Relaxed structures: NbAu2

Biaxial strain was applied to NbAu2 in the (0001) plane. Positive strain is tensile. The atoms and the rest of the lattice relaxed, so that the only stress is the imposed one.

NbAu2 (P6/mmm), relaxed in r2SCAN (VASP):
{"group": "P6/mmm", "cell": {"a": 4.661, "c": 2.748}, "sites": [["Au", "2d", "1/3", "2/3", 0.5], ["Nb", "1a", 0, 0, 0]]}

NbAu2 (P6/mmm), relaxed in PBEsol (Quantum ESPRESSO):
{"group": "P6/mmm", "cell": {"a": 4.618, "c": 2.73}, "sites": [["Au", "2d", "1/3", "2/3", 0.5], ["Nb", "1a", 0, 0, 0]]}

NbAu2 (P6/mmm), relaxed in rMS-RPBEl (VASP):
{"group": "P6/mmm", "cell": {"a": 4.627, "c": 2.743}, "sites": [["Au", "2d", "1/3", "2/3", 0.5], ["Nb", "1a", 0, 0, 0]]}

NbAu2 (P6/mmm), relaxed in revTPSS (VASP):
{"group": "P6/mmm", "cell": {"a": 4.623, "c": 2.741}, "sites": [["Au", "2d", "1/3", "2/3", 0.5], ["Nb", "1a", 0, 0, 0]]}

NbAu2 (P6/mmm), +1% biaxial strain in the (0001) plane, relaxed in r2SCAN (VASP):
{"group": "P6/mmm", "cell": {"a": 4.708, "c": 2.735}, "sites": [["Au", "2d", "1/3", "2/3", 0.5], ["Nb", "1a", 0, 0, 0]]}

NbAu2 (P6/mmm), +1% biaxial strain in the (0001) plane, relaxed in PBEsol (Quantum ESPRESSO):
{"group": "P6/mmm", "cell": {"a": 4.664, "c": 2.718}, "sites": [["Au", "2d", "1/3", "2/3", 0.5], ["Nb", "1a", 0, 0, 0]]}

NbAu2 (P6/mmm), +1% biaxial strain in the (0001) plane, relaxed in rMS-RPBEl (VASP):
{"group": "P6/mmm", "cell": {"a": 4.673, "c": 2.73}, "sites": [["Au", "2d", "1/3", "2/3", 0.5], ["Nb", "1a", 0, 0, 0]]}

NbAu2 (P6/mmm), +2% biaxial strain in the (0001) plane, relaxed in r2SCAN (VASP):
{"group": "P6/mmm", "cell": {"a": 4.754, "c": 2.724}, "sites": [["Au", "2d", "1/3", "2/3", 0.5], ["Nb", "1a", 0, 0, 0]]}

NbAu2 (P6/mmm), +2% biaxial strain in the (0001) plane, relaxed in PBEsol (Quantum ESPRESSO):
{"group": "P6/mmm", "cell": {"a": 4.71, "c": 2.707}, "sites": [["Au", "2d", "1/3", "2/3", 0.5], ["Nb", "1a", 0, 0, 0]]}

NbAu2 (P6/mmm), +2% biaxial strain in the (0001) plane, relaxed in rMS-RPBEl (VASP):
{"group": "P6/mmm", "cell": {"a": 4.719, "c": 2.719}, "sites": [["Au", "2d", "1/3", "2/3", 0.5], ["Nb", "1a", 0, 0, 0]]}

NbAu2 (P6/mmm), +3% biaxial strain in the (0001) plane, relaxed in r2SCAN (VASP):
{"group": "P6/mmm", "cell": {"a": 4.801, "c": 2.714}, "sites": [["Au", "2d", "1/3", "2/3", 0.5], ["Nb", "1a", 0, 0, 0]]}

NbAu2 (P6/mmm), +3% biaxial strain in the (0001) plane, relaxed in PBEsol (Quantum ESPRESSO):
{"group": "P6/mmm", "cell": {"a": 4.756, "c": 2.698}, "sites": [["Au", "2d", "1/3", "2/3", 0.5], ["Nb", "1a", 0, 0, 0]]}

NbAu2 (P6/mmm), +3% biaxial strain in the (0001) plane, relaxed in rMS-RPBEl (VASP):
{"group": "P6/mmm", "cell": {"a": 4.765, "c": 2.71}, "sites": [["Au", "2d", "1/3", "2/3", 0.5], ["Nb", "1a", 0, 0, 0]]}

NbAu2 (P6/mmm), +3% biaxial strain in the (0001) plane, relaxed in revTPSS (VASP):
{"group": "P6/mmm", "cell": {"a": 4.762, "c": 2.709}, "sites": [["Au", "2d", "1/3", "2/3", 0.5], ["Nb", "1a", 0, 0, 0]]}

NbAu2 (P6/mmm), +3% biaxial strain in the (0001) plane, other dimensions held, relaxed in r2SCAN (VASP):
{"group": "P6/mmm", "cell": {"a": 4.801, "c": 2.748}, "sites": [["Au", "2d", "1/3", "2/3", 0.5], ["Nb", "1a", 0, 0, 0]]}

NbAu2 (P6/mmm), +3% biaxial strain in the (0001) plane, other dimensions held, relaxed in PBEsol (Quantum ESPRESSO):
{"group": "P6/mmm", "cell": {"a": 4.756, "c": 2.73}, "sites": [["Au", "2d", "1/3", "2/3", 0.5], ["Nb", "1a", 0, 0, 0]]}

NbAu2 (P6/mmm), +3% biaxial strain in the (0001) plane, other dimensions held, relaxed in rMS-RPBEl (VASP):
{"group": "P6/mmm", "cell": {"a": 4.765, "c": 2.743}, "sites": [["Au", "2d", "1/3", "2/3", 0.5], ["Nb", "1a", 0, 0, 0]]}
